Relaxed structures: Mg3Pb4S3Se4

One point defect at a time was put into Mg3Pb4S3Se4: Pb-on-Mg antisite (site 3 of 3); Pb vacancy (site 1 of 4). The perfect cell has 42 atoms. Its lattice was held, and the atoms relaxed.

A neutral Pb-on-Mg antisite (site 3 of 3) in Mg3Pb4S3Se4 (R3m), 42-atom cell, relaxed in r2SCAN:
42
Lattice="6.0824 3.5119 0.0001 -0.0003 -7.0235 0.0001 -2.0278 -1.1704 -23.8845" pbc="T T T"
Se 4.055 -2.369 -22.486
Se -0.024 -2.327 -22.485
Se 2.051 1.185 -22.478
Pb 2.03 -3.512 -20.555
Pb -0.003 -0.001 -20.554
Pb 4.055 0.003 -20.555
Se 4.054 2.341 -18.768
Se 0 -4.682 -18.546
Se 2.028 -1.169 -18.546
Pb 4.055 -2.367 -16.733
Pb -0.023 -2.328 -16.733
Pb 2.051 1.184 -16.733
S 1.842 -3.404 -14.878
S 4.056 -0.214 -14.879
S 0.185 0.108 -14.877
Pb 4.055 2.341 -13.495
Mg 0 -4.682 -13.437
Mg 2.028 -1.17 -13.437
S 0.138 -2.423 -11.895
S 4.053 -2.18 -11.895
S 1.889 1.091 -11.895
Mg 2.024 -3.509 -10.518
Mg 0.004 0.003 -10.518
Mg 4.055 -0.003 -10.519
Se 4.056 2.343 -9.104
Se 0 -4.685 -8.981
Se 2.025 -1.169 -8.981
Pb -0.005 -2.338 -7.095
Pb 4.055 -2.346 -7.095
Pb 2.03 1.173 -7.094
Se 2.014 -3.504 -5.163
Se 0.012 0.007 -5.179
Se 4.054 -0.015 -5.163
Pb -0.001 -4.682 -3.29
Pb 2.027 -1.171 -3.29
Pb 4.054 2.341 -3.294
S -0.007 -2.35 -1.426
S 4.044 -2.343 -1.426
S 2.044 1.18 -1.427
Mg 2.028 -3.512 -0.105
Mg -0.001 -0.001 -0.108
Mg 4.055 0.001 -0.105

A neutral Pb-on-Mg antisite (site 3 of 3) in Mg3Pb4S3Se4 (R3m), 42-atom cell, relaxed in PBEsol (doubtful: it relaxed to a cell whose proportions differ from the given one's by over 8%):
42
Lattice="6.0377 3.4861 0.0001 -0.0002 -6.9719 0.0001 -2.0131 -1.1618 -23.6023" pbc="T T T"
Se 2.029 -5.799 -22.211
Se -0.018 -2.313 -22.215
Se 4.025 -2.344 -22.216
Pb 2.008 -3.483 -20.304
Pb 0.005 0.003 -20.303
Pb 4.025 -0.004 -20.305
Se 4.025 2.323 -18.516
Se 0 -4.647 -18.346
Se 2.013 -1.161 -18.346
Pb 4.025 -2.36 -16.535
Pb -0.032 -2.305 -16.534
Pb 2.045 1.181 -16.535
S 1.844 -3.387 -14.715
S 4.026 -0.195 -14.716
S 0.169 0.098 -14.714
Mg 0 -4.647 -13.28
Mg 2.013 -1.162 -13.28
Pb 4.025 2.324 -13.338
S 0.135 -2.403 -11.76
S 4.023 -2.167 -11.76
S 1.878 1.084 -11.76
Mg 2.019 -3.489 -10.397
Mg -0.006 -0.003 -10.398
Mg 4.025 0.008 -10.397
Se 4.026 2.325 -8.976
Se 0 -4.65 -8.879
Se 2.01 -1.161 -8.879
Pb -0.002 -2.323 -7.005
Pb 4.025 -2.326 -7.005
Pb 2.014 1.163 -7.005
Se 2.002 -3.48 -5.102
Se 0.009 0.005 -5.113
Se 4.025 -0.011 -5.102
Pb 4.025 2.324 -3.251
Pb -0.001 -4.648 -3.244
Pb 2.012 -1.162 -3.244
S -0.005 -2.33 -1.413
S 4.017 -2.325 -1.413
S 2.024 1.168 -1.413
Mg 2.012 -3.486 -0.104
Mg 0 0 -0.113
Mg 4.025 0 -0.103

A neutral Pb vacancy (site 1 of 4) in Mg3Pb4S3Se4 (R3m), 42-atom cell, relaxed in r2SCAN:
41
Lattice="6.0824 3.5119 0.0001 -0.0003 -7.0235 0.0001 -2.0278 -1.1704 -23.8845" pbc="T T T"
Se 2.031 -5.849 -22.501
Se 0.003 -2.338 -22.378
Se 4.058 -2.339 -22.378
Pb 2.029 -3.503 -20.554
Pb -0.003 -0.001 -20.56
Pb 4.062 -0.001 -20.557
Se -0.011 -4.677 -18.562
Se 2.026 -1.176 -18.563
Se 4.069 2.35 -18.561
Pb 2.03 -5.845 -16.657
Pb 0.003 -2.336 -16.677
Pb 4.056 -2.335 -16.677
S 0.002 -7.02 -14.793
S 2.028 -3.517 -14.787
S 4.048 0.006 -14.791
Mg -0.001 -4.681 -13.431
Mg 4.054 -4.681 -13.434
Mg 2.027 -1.17 -13.432
S 0.004 -2.345 -11.988
S 4.053 -2.334 -11.99
S 2.018 1.165 -11.983
Mg 2.027 -3.516 -10.533
Mg -0.002 -0.002 -10.537
Mg 4.052 -0.002 -10.535
Se -0.005 -4.686 -9.055
Se 2.027 -1.178 -9.053
Se 4.052 2.34 -9.102
Pb 0.007 -2.351 -7.037
Pb 4.055 -2.338 -7.033
Pb 2.015 1.16 -7.037
Se 2.021 -3.514 -5.268
Se 0.001 -0.004 -5.265
Se 4.052 -0.01 -5.268
Pb 0.002 -4.68 -3.268
Pb 2.033 -1.167 -3.268
S 1.927 -5.909 -1.401
S 0.101 -2.397 -1.4
S 4.056 -2.225 -1.398
Mg 2.069 -3.537 -0.243
Mg 4.055 0.051 -0.243
Mg 6.04 3.486 -0.244

A neutral Pb vacancy (site 1 of 4) in Mg3Pb4S3Se4 (R3m), 42-atom cell, relaxed in PBEsol (doubtful: it relaxed to a cell whose proportions differ from the given one's by over 8%):
41
Lattice="6.0377 3.4861 0.0001 -0.0002 -6.9719 0.0001 -2.0131 -1.1618 -23.6023" pbc="T T T"
Se 2.018 1.164 -22.225
Se 0.004 -2.323 -22.126
Se 4.027 -2.325 -22.126
Pb 2.013 -3.481 -20.305
Pb -0.002 -0.003 -20.314
Pb 4.03 -0.003 -20.31
Se 2.011 -1.163 -18.351
Se 4.039 2.332 -18.351
Se -0.009 -4.643 -18.348
Pb 2.017 -5.798 -16.465
Pb 0.003 -2.315 -16.474
Pb 4.027 -2.314 -16.473
S 0.003 -6.964 -14.624
S 2.013 -3.487 -14.619
S 4.019 0.008 -14.622
Mg 0 -4.644 -13.28
Mg 4.024 -4.644 -13.281
Mg 2.013 -1.159 -13.281
S 4.024 -2.316 -11.851
S 2.006 -5.812 -11.844
S 0.004 -2.324 -11.849
Mg 2.015 -3.489 -10.414
Mg -0.004 -0.002 -10.418
Mg 4.022 0 -10.417
Se 4.022 2.323 -8.975
Se -0.003 -4.651 -8.938
Se 2.013 -1.168 -8.935
Pb 0.01 -2.336 -6.955
Pb 4.025 -2.317 -6.951
Pb 1.996 1.149 -6.951
Se 2.012 -3.491 -5.193
Se -0.008 -0.011 -5.189
Se 4.023 -0.005 -5.193
Pb 0 -4.65 -3.231
Pb 2.017 -1.163 -3.23
S 1.918 -5.863 -1.391
S 0.092 -2.378 -1.392
S 4.024 -2.219 -1.387
Mg 2.043 -3.508 -0.233
Mg 4.024 0.04 -0.233
Mg 6.004 3.463 -0.233
